Relaxed structures: InGaAl2P4

Films of InGaAl2P4 with (010) faces were cut to different thicknesses. Each has the bulk's composition, and bare surfaces. Indices refer to the conventional cell of the ordered crystal (Cm). The in-plane lattice was held at the bulk's, and all atoms relaxed.

InGaAl2P4 (Cm), relaxed in PBE (Quantum ESPRESSO):
{"group": "Cm", "cell": {"a": 13.175, "b": 3.967, "c": 6.877, "beta": 100.01}, "sites": [["Al", "2a", 0.2475, 0, 0.7448], ["Al", "2a", 0.4998, 0, 0.4998], ["Ga", "2a", 0.2526, 0.5, 0.2558], ["In", "2a", 0.0006, 0, 0.0004], ["P", "2a", 0.1845, 0.5, 0.5625], ["P", "2a", 0.1981, 0, 0.0656], ["P", "2a", 0.4301, 0, 0.7925], ["P", "2a", 0.4367, 0.5, 0.3286]]}

The (010) surface of InGaAl2P4 (Cm), 4.0 Å film, relaxed in PBE (Quantum ESPRESSO):
16
Lattice="6.8773 0.0002 0 -2.2893 12.9744 0 0 0 14.9839" pbc="T T F"
P 3.493 7.504 6.222
P 1.422 0.966 6.269
P 5.925 4.019 6.252
P 1.336 10.72 6.478
Al 1.013 3.101 7.14
In 5.541 6.352 7.157
Ga 3.251 9.59 7.265
Al 0.956 12.891 7.289
Ga 4.396 3.103 7.719
Al 2.101 6.404 7.695
Al -0.131 9.588 7.843
In 4.397 12.839 7.827
P 2.481 4.233 8.506
P 0.277 7.454 8.715
P 4.781 10.506 8.732
P 4.637 1.016 8.762

The (010) surface of InGaAl2P4 (Cm), 6.0 Å film, relaxed in PBE (Quantum ESPRESSO):
24
Lattice="6.8773 0.0002 0 -2.2893 12.9744 0 0 0 16.9679" pbc="T T F"
P 1.283 0.891 6.197
P 5.779 3.877 6.325
P 3.265 7.333 6.313
P 1.128 10.596 6.368
In 5.565 6.364 6.754
Al 1.048 3.109 6.889
Ga 3.187 9.6 6.898
Al 0.99 12.879 6.876
In 0.228 0.129 8.484
P 4.661 0.947 8.484
Ga 4.784 3.355 8.484
P 2.469 4.19 8.484
Al 2.443 6.633 8.484
P 0.223 7.488 8.484
Al 0.192 9.887 8.484
P 4.735 10.525 8.484
Al 1.048 3.109 10.079
Ga 3.187 9.6 10.069
Al 0.99 12.879 10.092
In 5.565 6.364 10.214
P 5.779 3.877 10.643
P 1.128 10.596 10.599
P 3.265 7.333 10.655
P 1.283 0.891 10.771

The (010) surface of InGaAl2P4 (Cm), 7.9 Å film, relaxed in PBE (Quantum ESPRESSO):
32
Lattice="6.8773 0.0002 0 -2.2893 12.9744 0 0 0 18.9518" pbc="T T F"
P 1.285 0.893 6.153
P 5.748 3.864 6.344
P 3.279 7.339 6.267
P 1.151 10.599 6.393
In 5.52 6.334 6.872
Al 0.986 3.061 6.978
Ga 3.177 9.563 7.002
Al 0.929 12.857 6.989
In 0.116 0.073 8.299
Al 2.391 6.574 8.338
Ga 4.669 3.296 8.398
Al 0.148 9.84 8.407
P 2.396 4.163 8.512
P 0.2 7.457 8.516
P 4.71 10.491 8.529
P 4.585 0.904 8.585
P 1.344 0.97 10.436
P 5.855 4.004 10.423
P 3.44 7.391 10.366
P 1.252 10.651 10.44
Al 1.293 3.353 10.544
Al 3.535 0.087 10.614
Ga 3.524 9.784 10.553
In -1.029 6.56 10.653
Ga 4.321 3.076 11.95
Al 2.073 6.37 11.963
Al -0.159 9.549 11.974
In 4.375 12.821 12.08
P 2.296 4.112 12.559
P 4.603 10.351 12.608
P 4.423 0.851 12.684
P 0.141 7.38 12.799

The (010) surface of InGaAl2P4 (Cm), 9.9 Å film, relaxed in PBE (Quantum ESPRESSO):
40
Lattice="6.8773 0.0002 0 -2.2893 12.9744 0 0 0 20.9358" pbc="T T F"
P 1.253 0.877 6.158
P 3.235 7.309 6.311
P 5.736 3.836 6.359
P 1.109 10.579 6.401
In 5.493 6.307 6.818
Al 0.908 12.846 6.948
Al 0.981 3.049 6.973
Ga 3.134 9.545 6.994
In 0.118 0.067 8.342
Ga 4.683 3.293 8.446
Al 2.377 6.567 8.413
P 0.188 7.456 8.425
Al 0.119 9.834 8.435
P 4.588 0.903 8.511
P 2.407 4.155 8.502
P 4.682 10.481 8.509
Al 3.525 0.052 10.468
P 1.322 0.938 10.468
Al 1.277 3.325 10.468
P 5.829 3.978 10.468
In -1.064 6.554 10.468
P 3.371 7.353 10.468
Ga 3.46 9.762 10.468
P 1.184 10.619 10.468
P 4.588 0.903 12.424
P 2.407 4.155 12.433
P 4.682 10.481 12.427
Ga 4.683 3.293 12.49
Al 2.377 6.567 12.523
P 0.188 7.456 12.511
Al 0.119 9.834 12.501
In 0.118 0.067 12.593
Ga 3.134 9.545 13.942
Al 0.981 3.049 13.963
Al 0.908 12.846 13.988
In 5.493 6.307 14.118
P 1.109 10.579 14.535
P 5.736 3.836 14.577
P 3.235 7.309 14.625
P 1.253 0.877 14.778
